Relaxed structures: Cr2RhN

One point defect at a time was put into Cr2RhN: N-on-Cr antisite; Cr-on-Rh antisite. The perfect cell has 36 atoms. Its lattice was held, and the atoms relaxed.

A neutral N-on-Cr antisite in Cr2RhN (P-6m2), 36-atom cell, relaxed in r2SCAN:
{"group": "R3m", "cell": {"a": 7.992, "c": 20.18}, "sites": [["Cr", "3a", 0, 0, 0.1031], ["Cr", "3a", 0, 0, 0.2253], ["Cr", "3a", 0, 0, 0.4382], ["Cr", "3a", 0, 0, 0.5612], ["Cr", "3a", 0, 0, 0.7823], ["Cr", "18c", 0.0056, 0.3518, 0.8934], ["Cr", "18c", 0.0059, 0.3361, 0.437], ["N", "3a", 0, 0, 0.9435], ["N", "9b", 0.1015, 0.5508, 0.4985], ["N", "9b", 0.1103, 0.2206, 0.1613], ["N", "9b", 0.1105, 0.5552, 0.1669], ["Rh", "9b", 0.219, 0.4381, 0.6644], ["Rh", "9b", 0.2209, 0.1104, 0.6658], ["Rh", "9b", 0.221, 0.1105, 0.331]]}

A neutral N-on-Cr antisite in Cr2RhN (P-6m2), 36-atom cell, relaxed in PBEsol:
{"group": "R3m", "cell": {"a": 7.948, "c": 20.101}, "sites": [["Cr", "3a", 0, 0, 0.2199], ["Cr", "3a", 0, 0, 0.4389], ["Cr", "3a", 0, 0, 0.562], ["Cr", "3a", 0, 0, 0.7741], ["Cr", "3a", 0, 0, 0.8966], ["Cr", "18c", 0.0018, 0.3313, 0.2296], ["Cr", "18c", 0.0134, 0.3375, 0.4399], ["N", "3a", 0, 0, 0.0579], ["N", "9b", 0.2185, 0.437, 0.8351], ["N", "9b", 0.2209, 0.1104, 0.8374], ["N", "9b", 0.222, 0.444, 0.1669], ["Rh", "9b", 0.1054, 0.5527, 0.6689], ["Rh", "9b", 0.1104, 0.2208, 0.6686], ["Rh", "9b", 0.1106, 0.2212, 0.3343]]}

A neutral N-on-Cr antisite in Cr2RhN (P-6m2), 36-atom cell, relaxed in r2SCAN+rVV10:
{"group": "R3m", "cell": {"a": 7.972, "c": 20.133}, "sites": [["Cr", "3a", 0, 0, 0.1031], ["Cr", "3a", 0, 0, 0.2256], ["Cr", "3a", 0, 0, 0.4381], ["Cr", "3a", 0, 0, 0.5614], ["Cr", "3a", 0, 0, 0.7817], ["Cr", "18c", 0.0053, 0.3506, 0.8936], ["Cr", "18c", 0.0055, 0.336, 0.4369], ["N", "3a", 0, 0, 0.9425], ["N", "9b", 0.1022, 0.5511, 0.4985], ["N", "9b", 0.1103, 0.2207, 0.1616], ["N", "9b", 0.1104, 0.5552, 0.1669], ["Rh", "9b", 0.2192, 0.4384, 0.6644], ["Rh", "9b", 0.2209, 0.1104, 0.6659], ["Rh", "9b", 0.221, 0.1105, 0.3312]]}

A neutral Cr-on-Rh antisite in Cr2RhN (P-6m2), 36-atom cell, relaxed in r2SCAN:
{"group": "R3m", "cell": {"a": 7.992, "c": 20.18}, "sites": [["Cr", "3a", 0, 0, 0.8889], ["Cr", "9b", 0.1096, 0.2193, 0.9938], ["Cr", "9b", 0.1097, 0.2194, 0.784], ["Cr", "9b", 0.1103, 0.5552, 0.1175], ["Cr", "9b", 0.1106, 0.2212, 0.3271], ["Cr", "9b", 0.1106, 0.5553, 0.3267], ["Cr", "9b", 0.1108, 0.2217, 0.1177], ["N", "9b", 0.2215, 0.1107, 0.7222], ["N", "9b", 0.2217, 0.1109, 0.0556], ["N", "9b", 0.2222, 0.1111, 0.3888], ["Rh", "3a", 0, 0, 0.2222], ["Rh", "3a", 0, 0, 0.5556], ["Rh", "18c", 0.0044, 0.337, 0.5556]]}

A neutral Cr-on-Rh antisite in Cr2RhN (P-6m2), 36-atom cell, relaxed in PBEsol:
{"group": "R3m", "cell": {"a": 7.948, "c": 20.101}, "sites": [["Cr", "3a", 0, 0, 0.4445], ["Cr", "9b", 0.2198, 0.1099, 0.3397], ["Cr", "9b", 0.2199, 0.11, 0.5493], ["Cr", "9b", 0.2216, 0.1108, 0.0063], ["Cr", "9b", 0.2218, 0.1109, 0.2156], ["Cr", "9b", 0.2219, 0.4438, 0.5492], ["Cr", "9b", 0.222, 0.444, 0.34], ["N", "9b", 0.1108, 0.2215, 0.6111], ["N", "9b", 0.1109, 0.2218, 0.2778], ["N", "9b", 0.1111, 0.5555, 0.6112], ["Rh", "3a", 0, 0, 0.1111], ["Rh", "3a", 0, 0, 0.7778], ["Rh", "18c", 0.0006, 0.3297, 0.4444]]}

A neutral Cr-on-Rh antisite in Cr2RhN (P-6m2), 36-atom cell, relaxed in r2SCAN+rVV10:
{"group": "R3m", "cell": {"a": 7.972, "c": 20.133}, "sites": [["Cr", "3a", 0, 0, 0.8889], ["Cr", "9b", 0.1097, 0.2193, 0.9936], ["Cr", "9b", 0.1097, 0.2195, 0.7841], ["Cr", "9b", 0.1104, 0.5552, 0.1176], ["Cr", "9b", 0.1106, 0.2213, 0.327], ["Cr", "9b", 0.1106, 0.5553, 0.3266], ["Cr", "9b", 0.1109, 0.2217, 0.1179], ["N", "9b", 0.2215, 0.1107, 0.7222], ["N", "9b", 0.2218, 0.1109, 0.0556], ["N", "9b", 0.2222, 0.4444, 0.0555], ["Rh", "3a", 0, 0, 0.2222], ["Rh", "3a", 0, 0, 0.5556], ["Rh", "18c", 0.0043, 0.3369, 0.5556]]}
